Relaxed structures: K3Cu3P2

In K3Cu3P2, every P atom was replaced by As or Sb. Each began in the structure of K3Cu3P2, and the atoms and the lattice relaxed within its symmetry.

K3Cu3P2 (R-3m), relaxed in PBEsol (VASP):
{"group": "R-3m", "cell": {"a": 5.607, "c": 19.822}, "sites": [["Cu", "9e", 0, 0.5, 0], ["K", "3b", 0, 0, 0.5], ["K", "6c", 0, 0, 0.0916], ["P", "6c", 0, 0, 0.2558]]}

K3Cu3P2 (R-3m), relaxed in LDA (GPAW):
{"group": "R-3m", "cell": {"a": 5.488, "c": 19.537}, "sites": [["Cu", "9e", 0, 0.5, 0], ["K", "3b", 0, 0, 0.5], ["K", "6c", 0, 0, 0.0913], ["P", "6c", 0, 0, 0.2542]]}

K3Cu3As2 (R-3m), relaxed in PBEsol (VASP):
{"group": "R-3m", "cell": {"a": 5.684, "c": 20.413}, "sites": [["As", "6c", 0, 0, 0.2519], ["Cu", "9e", 0, 0.5, 0], ["K", "3b", 0, 0, 0.5], ["K", "6c", 0, 0, 0.0892]]}

K3Cu3As2 (R-3m), relaxed in LDA (GPAW):
{"group": "R-3m", "cell": {"a": 5.555, "c": 20.078}, "sites": [["As", "6c", 0, 0, 0.2502], ["Cu", "9e", 0, 0.5, 0], ["K", "3b", 0, 0, 0.5], ["K", "6c", 0, 0, 0.0889]]}

K3Cu3Sb2 (R-3m), relaxed in LDA (GPAW):
{"group": "R-3m", "cell": {"a": 5.766, "c": 21.125}, "sites": [["Cu", "9e", 0, 0.5, 0], ["K", "3b", 0, 0, 0.5], ["K", "6c", 0, 0, 0.0837], ["Sb", "6c", 0, 0, 0.2464]]}

K3Cu3As2 (R-3m), held on the lattice of K3Cu3P2, relaxed in PBEsol (VASP):
{"group": "R-3m", "cell": {"a": 5.607, "c": 19.822}, "sites": [["As", "6c", 0, 0, 0.2492], ["Cu", "9e", 0, 0.5, 0], ["K", "3b", 0, 0, 0.5], ["K", "6c", 0, 0, 0.0885]]}

K3Cu3As2 (R-3m), held on the lattice of K3Cu3P2, relaxed in LDA (GPAW):
{"group": "R-3m", "cell": {"a": 5.488, "c": 19.537}, "sites": [["As", "6c", 0, 0, 0.2478], ["Cu", "9e", 0, 0.5, 0], ["K", "3b", 0, 0, 0.5], ["K", "6c", 0, 0, 0.088]]}
